Relaxed structures: Pd5CdP

In Pd5CdP, one P atom in 4 was replaced by S, As or Se. All runs used one cell of 28 atoms, in which the atoms and the lattice relaxed.

Pd5CdP (P4/mmm), relaxed in r2SCAN+SOC:
{"group": "P4/mmm", "cell": {"a": 3.937, "c": 6.986}, "sites": [["Cd", "1c", 0.5, 0.5, 0], ["P", "1b", 0, 0, 0.5], ["Pd", "1a", 0, 0, 0], ["Pd", "4i", 0, 0.5, 0.3005]]}

Pd5CdP (P4/mmm), relaxed in HSE06:
{"group": "P4/mmm", "cell": {"a": 3.927, "c": 7.016}, "sites": [["Cd", "1c", 0.5, 0.5, 0], ["P", "1b", 0, 0, 0.5], ["Pd", "1a", 0, 0, 0], ["Pd", "4i", 0, 0.5, 0.3029]]}

S substituting for P in Pd5CdP (P4/mmm), 1 in 4, relaxed in r2SCAN:
{"group": "I4/mmm", "cell": {"a": 7.885, "c": 13.982}, "sites": [["Cd", "8f", 0.25, 0.25, 0.25], ["P", "2b", 0, 0, 0.5], ["P", "4c", 0, 0.5, 0], ["Pd", "4d", 0, 0.5, 0.25], ["Pd", "4e", 0, 0, 0.2505], ["Pd", "16n", 0, 0.2498, 0.4003], ["Pd", "16n", 0, 0.2523, 0.101], ["S", "2a", 0, 0, 0]]}

S substituting for P in Pd5CdP (P4/mmm), 1 in 4, relaxed in PBEsol:
{"group": "I4/mmm", "cell": {"a": 7.828, "c": 13.841}, "sites": [["Cd", "8f", 0.25, 0.25, 0.25], ["P", "2b", 0, 0, 0.5], ["P", "4c", 0, 0.5, 0], ["Pd", "4d", 0, 0.5, 0.25], ["Pd", "4e", 0, 0, 0.2505], ["Pd", "16n", 0, 0.25, 0.4], ["Pd", "16n", 0, 0.2513, 0.1008], ["S", "2a", 0, 0, 0]]}

S substituting for P in Pd5CdP (P4/mmm), 1 in 4, relaxed in r2SCAN+SOC:
{"group": "I4/mmm", "cell": {"a": 7.886, "c": 13.976}, "sites": [["Cd", "8f", 0.25, 0.25, 0.25], ["P", "2b", 0, 0, 0.5], ["P", "4c", 0, 0.5, 0], ["Pd", "4d", 0, 0.5, 0.25], ["Pd", "4e", 0, 0, 0.2505], ["Pd", "16n", 0, 0.2498, 0.4003], ["Pd", "16n", 0, 0.2522, 0.1011], ["S", "2a", 0, 0, 0]]}

S substituting for P in Pd5CdP (P4/mmm), 1 in 4, relaxed in HSE06:
{"group": "I4/mmm", "cell": {"a": 7.864, "c": 14.024}, "sites": [["Cd", "8f", 0.25, 0.25, 0.25], ["P", "2b", 0, 0, 0.5], ["P", "4c", 0, 0.5, 0], ["Pd", "4d", 0, 0.5, 0.25], ["Pd", "4e", 0, 0, 0.2506], ["Pd", "16n", 0, 0.2499, 0.4014], ["Pd", "16n", 0, 0.2519, 0.0996], ["S", "2a", 0, 0, 0]]}

As substituting for P in Pd5CdP (P4/mmm), 1 in 4, relaxed in r2SCAN:
{"group": "I4/mmm", "cell": {"a": 7.909, "c": 14.008}, "sites": [["As", "2a", 0, 0, 0], ["Cd", "8f", 0.25, 0.25, 0.25], ["P", "2b", 0, 0, 0.5], ["P", "4c", 0, 0.5, 0], ["Pd", "4d", 0, 0.5, 0.25], ["Pd", "4e", 0, 0, 0.2494], ["Pd", "16n", 0, 0.2487, 0.4003], ["Pd", "16n", 0, 0.2555, 0.1021]]}

As substituting for P in Pd5CdP (P4/mmm), 1 in 4, relaxed in PBEsol:
{"group": "I4/mmm", "cell": {"a": 7.857, "c": 13.863}, "sites": [["As", "2a", 0, 0, 0], ["Cd", "8f", 0.25, 0.25, 0.25], ["P", "2b", 0, 0, 0.5], ["P", "4c", 0, 0.5, 0], ["Pd", "4d", 0, 0.5, 0.25], ["Pd", "4e", 0, 0, 0.2495], ["Pd", "16n", 0, 0.2488, 0.4], ["Pd", "16n", 0, 0.2553, 0.1023]]}

As substituting for P in Pd5CdP (P4/mmm), 1 in 4, relaxed in r2SCAN+SOC:
{"group": "I4/mmm", "cell": {"a": 7.914, "c": 13.986}, "sites": [["As", "2a", 0, 0, 0], ["Cd", "8f", 0.25, 0.25, 0.25], ["P", "2b", 0, 0, 0.5], ["P", "4c", 0, 0.5, 0], ["Pd", "4d", 0, 0.5, 0.25], ["Pd", "4e", 0, 0, 0.2494], ["Pd", "16n", 0, 0.2487, 0.4002], ["Pd", "16n", 0, 0.2555, 0.1022]]}

As substituting for P in Pd5CdP (P4/mmm), 1 in 4, relaxed in HSE06:
{"group": "I4/mmm", "cell": {"a": 7.893, "c": 14.046}, "sites": [["As", "2a", 0, 0, 0], ["Cd", "8f", 0.25, 0.25, 0.25], ["P", "2b", 0, 0, 0.5], ["P", "4c", 0, 0.5, 0], ["Pd", "4d", 0, 0.5, 0.25], ["Pd", "4e", 0, 0, 0.2493], ["Pd", "16n", 0, 0.2486, 0.4014], ["Pd", "16n", 0, 0.2555, 0.1008]]}

Se substituting for P in Pd5CdP (P4/mmm), 1 in 4, relaxed in r2SCAN:
{"group": "I4/mmm", "cell": {"a": 7.923, "c": 14.01}, "sites": [["Cd", "8f", 0.25, 0.25, 0.25], ["P", "2b", 0, 0, 0.5], ["P", "4c", 0, 0.5, 0], ["Pd", "4d", 0, 0.5, 0.25], ["Pd", "4e", 0, 0, 0.2501], ["Pd", "16n", 0, 0.2486, 0.4003], ["Pd", "16n", 0, 0.2572, 0.1032], ["Se", "2a", 0, 0, 0]]}

Se substituting for P in Pd5CdP (P4/mmm), 1 in 4, relaxed in PBEsol:
{"group": "I4/mmm", "cell": {"a": 7.867, "c": 13.865}, "sites": [["Cd", "8f", 0.25, 0.25, 0.25], ["P", "2b", 0, 0, 0.5], ["P", "4c", 0, 0.5, 0], ["Pd", "4d", 0, 0.5, 0.25], ["Pd", "4e", 0, 0, 0.2501], ["Pd", "16n", 0, 0.2488, 0.4], ["Pd", "16n", 0, 0.2564, 0.1032], ["Se", "2a", 0, 0, 0]]}

Se substituting for P in Pd5CdP (P4/mmm), 1 in 4, relaxed in r2SCAN+SOC:
{"group": "I4/mmm", "cell": {"a": 7.923, "c": 14.007}, "sites": [["Cd", "8f", 0.25, 0.25, 0.25], ["P", "2b", 0, 0, 0.5], ["P", "4c", 0, 0.5, 0], ["Pd", "4d", 0, 0.5, 0.25], ["Pd", "4e", 0, 0, 0.2501], ["Pd", "16n", 0, 0.2486, 0.4003], ["Pd", "16n", 0, 0.2572, 0.1033], ["Se", "2a", 0, 0, 0]]}

Se substituting for P in Pd5CdP (P4/mmm), 1 in 4, relaxed in HSE06:
{"group": "I4/mmm", "cell": {"a": 7.904, "c": 14.046}, "sites": [["Cd", "8f", 0.25, 0.25, 0.25], ["P", "2b", 0, 0, 0.5], ["P", "4c", 0, 0.5, 0], ["Pd", "4d", 0, 0.5, 0.25], ["Pd", "4e", 0, 0, 0.2499], ["Pd", "16n", 0, 0.2486, 0.4013], ["Pd", "16n", 0, 0.2569, 0.1017], ["Se", "2a", 0, 0, 0]]}
